Computed properties of PbZnSSe (Cm)

PbZnSSe was derived from PbHgSSe (Cm; itself made from PbS by substitution) by replacing Hg by Zn.

Structure relaxed by PBEsol in the program GPAW. Also run on that structure: the hybrid HSE06 (VASP) and r2SCAN (VASP). Relaxed separately: the machine-learned potential MACE-MPA-0.

Computing times, on virtual CPUs of a shared Intel Xeon server
Method | k-points | One run
PBEsol (GPAW) | 7×7×4 | 2.6 min on 6 CPUs
r2SCAN (VASP) | 7×7×4 | not given
TASK (VASP) | 7×7×4 | not given
HSE06 (VASP) | 4×4×2 | not given
MACE-MPA-0 | n/a | under 1 s on 1 CPU
One run is the wall time to compute the 8-atom cell from scratch, at fixed geometry with those k-points, plus any analysis of its bands, orbitals and charges, which differs between methods.

Spin-orbit coupling is left out of the properties listed below, though the crystal holds Pb. The formation energy's elemental references include the S8 molecule.

The crystal is monoclinic (Cm). Its primitive cell in extended XYZ format, in Å:
8
Lattice="7.5016 -1.958 -0.085 7.5016 1.958 -0.085 -1.4783 0 6.6345" pbc="T T T"
S 12.461 0 3.98
S 7.338 0 6.16
Se 5.544 0 0.496
Se 1.879 0 3.182
Zn 13.496 0 6.117
Zn 3.754 0 4.716
Pb 11.029 0 1.334
Pb 7.294 0 3.377

At 0 K, MACE-MPA-0 finds no imaginary vibration in a supercell of 64 atoms.

Property | Method and value
Band gap (eV) | PBEsol gives 0.87, HSE06 gives 1.63, r2SCAN gives 1.31
Formation energy (eV/atom) | PBEsol gives −0.504, MACE-MPA-0 gives −0.537
Volume per atom (Å³) | PBEsol gives 24.30, MACE-MPA-0 gives 27.38
Bulk modulus (GPa) | MACE-MPA-0 gives 20
Harmonic-mean electron mass (m_e) | PBEsol gives 0.218
Harmonic-mean hole mass (m_e) | PBEsol gives 0.33, r2SCAN gives 0.37

In PBEsol the gap is indirect; the valence edge is mainly Se p and S p; the conduction edge is mainly Zn s and Pb p.